Monoclinic Sr2V4O9F2 from first principles

The starting structure is that of Pb2Ti4O9F2 (C2/m), with Ti replaced by V, and Pb replaced by Sr.

Method
VASP relaxed the atoms and the lattice in PBE+U, with PBE PAW potentials (O, F, V_pv, Sr_sv), a 520 eV cutoff, Gaussian smearing of 0.05 eV, U = 3.25 eV on V d and 6×6×6 k-points along the computed cell's own vectors. r2SCAN was run once at that geometry, with no U, from the same starting spins. The spins are collinear and spin–orbit coupling is left out, so no moment has an orbital part. An atom's moment is the part within a sphere round it, so the atoms' moments needn't add up to the cell's. In a test, such moments on V to Ni lay typically 0.2 to 0.4 μB from measured ordered moments. In a test, a search of spin orders like the one below ended with antiparallel spins for three in four known antiferromagnets, and with parallel ones for seven in eight ferromagnets.

Computing times, on virtual CPUs of a shared server
Method | k-points | Work | Runs | Total CPU time
PBE+U (VASP) | 6×6×6 | 1 cell of 17 atoms, relaxed | 7 | 14 h
r2SCAN (VASP) | 6×6×6 | 1 cell of 17 atoms, fixed geometry | 1 | 4.2 h
A total includes any relaxation, mostly from another method's geometry, and further runs for band edges, spin states, other properties or references, whose cells and meshes can differ.

The PBE+U formation energy is against the pure elements, each relaxed by the same method but with no U on V. It includes the fitted corrections of Wang et al. (2021) that the Materials Project uses: −0.687 eV for each O, −0.462 eV for each F and −1.700 eV for each V. In a test on known compounds, such values lay typically 0.05 eV per atom from measured enthalpies, and over 0.18 in one case of ten. It doesn't show whether the crystal is stable against other compounds.

Results
Property | Method and value
Net spin moment of the 17-atom cell | PBE+U gives 0.00 μB, r2SCAN gives 0.00 μB
Formation energy | PBE+U gives −2.908 eV/atom
Volume | PBE+U gives 12.44 Å³ per atom

In PBE+U the state given has antiparallel spins that cancel, and a gap at the computed k-points. Its spins started with sizes of 3 μB on V. The crystal was first relaxed from a start with parallel spins, and two other patterns of signs were then tried at that geometry. The lower lay 13 meV per atom of V below the first state, so it was relaxed in its turn and is the one given. The first had parallel spins, with a net moment of 4.00 μB for this cell. An order that wasn't tried may lie lower. The relaxation kept the symmetry of the atoms and their starting spins. Any distortions of under 0.02 Å were then averaged out.

Structure
The crystal is monoclinic (C2/m). Its 17-atom cell in extended XYZ format, in Å:
17
Lattice="0 -3.8893 0 -7.3522 1.9447 -0.0895 -0.3666 1.9447 -7.4007" pbc="T T T"
O -1.211 0 -1.784
O -6.508 0 -5.706
O -2.116 -1.945 -3.202
O -5.603 1.945 -4.289
O 0 -1.945 0
O -4.051 0 -2.502
O -3.668 0 -4.988
O -6.605 0 -2.66
O -1.114 0 -4.831
F -2.657 -1.945 -0.461
F -5.062 1.945 -7.029
V -0.78 -1.945 -1.737
V -6.939 1.945 -5.753
V -5.266 0 -4.209
V -2.453 0 -3.282
Sr -2.543 1.945 -6.374
Sr -5.176 -1.945 -1.116

Spin moments in μB, in the same order of atoms:
PBE+U: −0.02 0.02 −0.01 0.01 0.00 −0.05 0.05 −0.05 0.05 0.00 0.00 1.01 −1.01 −1.02 1.02 0.00 0.00
r2SCAN: −0.02 0.02 0.00 0.00 0.00 −0.06 0.06 −0.06 0.06 0.00 0.00 0.96 −0.96 −0.98 0.98 0.00 0.00